Monoclinic CoRuSb2 from first principles

CoRuSb2 was modelled from CoRuP2 (P21/m) by replacing P by Sb.

How was it computed?
r2SCAN: meta-GGA DFT (VASP), gave the structure
PBEsol: plane-wave DFT (VASP), relaxed for itself
PET-OMat-S: machine-learned potential, relaxed for itself

Computing times, on virtual CPUs of a shared AMD EPYC server
Method | k-points | One run
r2SCAN (VASP) | 8×12×7 | not given
r2SCAN (GPAW) | 8×12×7 | 22 min on 8 CPUs
PBEsol (VASP) | 8×12×7 | not given
SCAN+rVV10 (VASP) | 8×12×7 | not given
PET-OMat-S | n/a | under 1 s on 1 CPU
PBEsol+DMFT (w2dynamics) | 10×6×6 | not given
One run is the wall time to compute the 8-atom cell from scratch, at fixed geometry with those k-points, plus any analysis of its bands, orbitals and charges, which differs between methods. DMFT's k-points and times are for primitive cells, which can have fewer atoms, and one run covers its bands and all the iterations of its loop.

The properties listed below are for a state with no moment on Co. The density of states is a broadened average over interpolated bands, and can be 20% or more from the value at the Fermi level itself.

Where are the atoms?
{"space_group": "P21/m (No. 11)", "abc_angstrom": [5.622, 3.832, 6.501], "angles": [90, 90.35, 90], "sites": [["Sb", "2e", 0.2849, 0.25, 0.0806], ["Sb", "2e", 0.8017, 0.25, 0.4073], ["Co", "2e", 0.0057, 0.75, 0.2198], ["Ru", "2e", 0.5008, 0.25, 0.7062]]}

What is known of its stability?
At 0 K, PET-OMat-S finds no imaginary vibration in a supercell of 64 atoms.

What does the calculation predict?
Formation energy (eV/atom): r2SCAN gives −0.108, PBEsol gives −0.174, PET-OMat-S gives −0.110
Volume per atom (Å³): r2SCAN gives 17.50, PBEsol gives 17.16, PET-OMat-S gives 17.95
Bulk modulus (GPa): PET-OMat-S gives 128
Density of states at E_F (states/eV per atom): r2SCAN gives 0.37, PBEsol gives 0.43

It has no band gap in r2SCAN, and the states at the Fermi level are mainly Co d and Ru d. Dynamical mean-field theory (PBEsol+DMFT in w2dynamics; U = 7.3 eV and J = 0.88 eV on Co d; U = 4.7 eV and J = 0.62 eV on Ru d; a static U of 2 eV on Sb p) describes the paramagnet at 600 K. Such results depend on U and J, and some true Mott insulators stay metals. The paramagnet is a Fermi liquid. It has a mass enhancement of 1.3 and no large unscreened d moment.